GdScSi2 (Amm2)

The starting structure is that of GdGe (Cmcm), with half of the Gd replaced by Sc and Ge replaced by Si in one ordered arrangement.

We optimised the atoms and lattice with plane-wave PBE, keeping the symmetry. We then ran r2SCAN on the result. For comparison we relaxed it with the machine-learned potential PET-OMat-S.

Computing times, on virtual CPUs of a shared Intel Xeon (Granite Rapids) server
Method | k-points | One run
PBE | 10×10×10 | 66 s on 6 CPUs
r2SCAN | 10×10×10 | 1.8 min on 4 CPUs
PET-OMat-S | n/a | under 1 s on 1 CPU
One run is the wall time to compute the 4-atom cell from scratch, at fixed geometry with those k-points, plus any analysis of its bands, orbitals and charges, which differs between methods.

The density of states is a broadened average over interpolated bands, and can be 20% or more from the value at the Fermi level itself. PBE: Without U the 4f levels lie too near the Fermi level. r2SCAN: Without U the 4f levels lie too near the Fermi level. The Fermi velocity is from interpolated bands, which at times puts it 10 to 20% too low. Bulk GdScSi2 was computed with parallel spins. At its relaxed geometry under PBE, the lower of two antiparallel starts ends within 15 meV per magnetic atom, so the true order is left open.

The crystal is orthorhombic (Amm2). Its primitive cell in extended XYZ format, in Å:
4
Lattice="3.7722 0 0 0 -2.0859 -5.168 0 2.0859 -5.168" pbc="T T T"
Si 0 0 -4.395
Si 1.886 0 -5.986
Sc 0 0 -1.42
Gd 1.886 0 -8.87

Property | Method and value
Formation energy (eV/atom) | PBE gives −0.787, PET-OMat-S gives −0.768
Spin moment per atom (μB) | PBE gives 1.80, r2SCAN gives 1.86
Volume per atom (Å³) | PBE gives 20.33, PET-OMat-S gives 20.41
Bulk modulus (GPa) | PET-OMat-S gives 88
Density of states at E_F (states/eV per atom) | PBE gives 0.63, r2SCAN gives 0.51
Mean Fermi velocity (10⁵ m/s) | PBE gives 3.4, r2SCAN gives 3.9

It has no band gap in PBE, and the states at the Fermi level are mainly Sc d and Gd d.

At 0 K, PET-OMat-S finds no imaginary vibration in a supercell of 64 atoms.